Relaxed structures: CoNi5

Biaxial strain was applied to CoNi5 in the (001) plane. Positive strain is tensile. The atoms and the rest of the lattice relaxed, so that the only stress is the imposed one.

CoNi5 (P4/mmm), +0.5% biaxial strain in the (001) plane, spin-polarized, relaxed in PBEsol (our DFT code):
{"group": "P4/mmm", "cell": {"a": 2.454, "c": 10.386}, "sites": [["Co", "1a", 0, 0, 0], ["Ni", "1d", 0.5, 0.5, 0.5], ["Ni", "2g", 0, 0, 0.3342], ["Ni", "2h", 0.5, 0.5, 0.1656]]}

CoNi5 (P4/mmm), +0.5% biaxial strain in the (001) plane, spin-polarized, relaxed in r2SCAN (VASP):
{"group": "P4/mmm", "cell": {"a": 2.465, "c": 10.469}, "sites": [["Co", "1a", 0, 0, 0], ["Ni", "1d", 0.5, 0.5, 0.5], ["Ni", "2g", 0, 0, 0.3349], ["Ni", "2h", 0.5, 0.5, 0.1672]]}

CoNi5 (P4/mmm), +1% biaxial strain in the (001) plane, spin-polarized, relaxed in PBEsol (our DFT code):
{"group": "P4/mmm", "cell": {"a": 2.466, "c": 10.328}, "sites": [["Co", "1a", 0, 0, 0], ["Ni", "1d", 0.5, 0.5, 0.5], ["Ni", "2g", 0, 0, 0.3343], ["Ni", "2h", 0.5, 0.5, 0.1656]]}

CoNi5 (P4/mmm), +1% biaxial strain in the (001) plane, spin-polarized, relaxed in r2SCAN (VASP):
{"group": "P4/mmm", "cell": {"a": 2.477, "c": 10.411}, "sites": [["Co", "1a", 0, 0, 0], ["Ni", "1d", 0.5, 0.5, 0.5], ["Ni", "2g", 0, 0, 0.3349], ["Ni", "2h", 0.5, 0.5, 0.1671]]}

CoNi5 (P4/mmm), +1.5% biaxial strain in the (001) plane, spin-polarized, relaxed in PBEsol (our DFT code):
{"group": "P4/mmm", "cell": {"a": 2.479, "c": 10.27}, "sites": [["Co", "1a", 0, 0, 0], ["Ni", "1d", 0.5, 0.5, 0.5], ["Ni", "2g", 0, 0, 0.3344], ["Ni", "2h", 0.5, 0.5, 0.1656]]}

CoNi5 (P4/mmm), +1.5% biaxial strain in the (001) plane, spin-polarized, relaxed in r2SCAN (VASP):
{"group": "P4/mmm", "cell": {"a": 2.489, "c": 10.351}, "sites": [["Co", "1a", 0, 0, 0], ["Ni", "1d", 0.5, 0.5, 0.5], ["Ni", "2g", 0, 0, 0.335], ["Ni", "2h", 0.5, 0.5, 0.1671]]}

CoNi5 (P4/mmm), +1.5% biaxial strain in the (001) plane, other dimensions held, spin-polarized, relaxed in PBEsol (our DFT code):
{"group": "P4/mmm", "cell": {"a": 2.479, "c": 10.444}, "sites": [["Co", "1a", 0, 0, 0], ["Ni", "1d", 0.5, 0.5, 0.5], ["Ni", "2g", 0, 0, 0.3343], ["Ni", "2h", 0.5, 0.5, 0.1655]]}

CoNi5 (P4/mmm), +1.5% biaxial strain in the (001) plane, other dimensions held, spin-polarized, relaxed in r2SCAN (VASP):
{"group": "P4/mmm", "cell": {"a": 2.489, "c": 10.524}, "sites": [["Co", "1a", 0, 0, 0], ["Ni", "1d", 0.5, 0.5, 0.5], ["Ni", "2g", 0, 0, 0.335], ["Ni", "2h", 0.5, 0.5, 0.1672]]}
